Relaxed structures: MnFeSi2

In MnFeSi2, every Fe atom was replaced by Cr, Cu, Ru or Os. Each began in the structure of MnFeSi2, and the atoms and the lattice relaxed within its symmetry.

MnFeSi2 (P21), spin-polarized, relaxed in r2SCAN (VASP):
{"group": "P2_1", "cell": {"a": 4.486, "b": 4.503, "c": 4.501, "beta": 90.61}, "sites": [["Fe", "2a", 0.3587, 0.2235, 0.613], ["Mn", "2a", 0.1371, 0.5019, 0.1094], ["Si", "2a", 0.1589, 0.7091, 0.5942], ["Si", "2a", 0.3468, 0.016, 0.1011]]}

MnCrSi2 (P21), spin-polarized, relaxed in r2SCAN (VASP):
{"group": "P2_1", "cell": {"a": 4.565, "b": 4.567, "c": 4.566, "beta": 90.19}, "sites": [["Cr", "2a", 0.3608, 0.7753, 0.3867], ["Mn", "2a", 0.1353, 0.501, 0.8881], ["Si", "2a", 0.1562, 0.2918, 0.4061], ["Si", "2a", 0.3453, 0.9813, 0.9044]]}

MnCrSi2 (P21), spin-polarized, relaxed in PBEsol (Quantum ESPRESSO):
{"group": "P2_1", "cell": {"a": 4.518, "b": 4.499, "c": 4.523, "beta": 90.55}, "sites": [["Cr", "2a", 0.392, 0.2253, 0.3663], ["Mn", "2a", 0.1139, 0.0007, 0.8604], ["Si", "2a", 0.0924, 0.5159, 0.6572], ["Si", "2a", 0.4014, 0.7086, 0.1483]]}

MnCuSi2 (P21), relaxed in PBEsol (Quantum ESPRESSO):
{"group": "P2_1", "cell": {"a": 4.487, "b": 4.55, "c": 4.503, "beta": 90.02}, "sites": [["Cu", "2a", 0.3587, 0.7796, 0.402], ["Mn", "2a", 0.1555, 0.4864, 0.8695], ["Si", "2a", 0.14, 0.3028, 0.3848], ["Si", "2a", 0.34, 0.9806, 0.9259]]}

MnRuSi2 (P21), spin-polarized, relaxed in r2SCAN (VASP):
{"group": "P2_1", "cell": {"a": 4.649, "b": 4.708, "c": 4.662, "beta": 91.11}, "sites": [["Mn", "2a", 0.1385, 0.5027, 0.102], ["Ru", "2a", 0.3544, 0.2237, 0.6215], ["Si", "2a", 0.158, 0.7086, 0.5955], ["Si", "2a", 0.333, 0.0155, 0.1036]]}

MnRuSi2 (P21), held on the lattice of MnFeSi2, spin-polarized, relaxed in r2SCAN (VASP):
{"group": "P2_1", "cell": {"a": 4.486, "b": 4.503, "c": 4.502, "beta": 90.59}, "sites": [["Mn", "2a", 0.1362, 0.5009, 0.11], ["Ru", "2a", 0.3585, 0.225, 0.617], ["Si", "2a", 0.1525, 0.7065, 0.6019], ["Si", "2a", 0.3338, 0.0182, 0.0931]]}

MnRuSi2 (P21), held on the lattice of MnFeSi2, spin-polarized, relaxed in PBEsol (Quantum ESPRESSO):
{"group": "P2_1", "cell": {"a": 4.432, "b": 4.431, "c": 4.435, "beta": 90.23}, "sites": [["Mn", "2a", 0.1393, 0.503, 0.1097], ["Ru", "2a", 0.3583, 0.2243, 0.6137], ["Si", "2a", 0.15, 0.7069, 0.6022], ["Si", "2a", 0.3327, 0.0163, 0.0912]]}
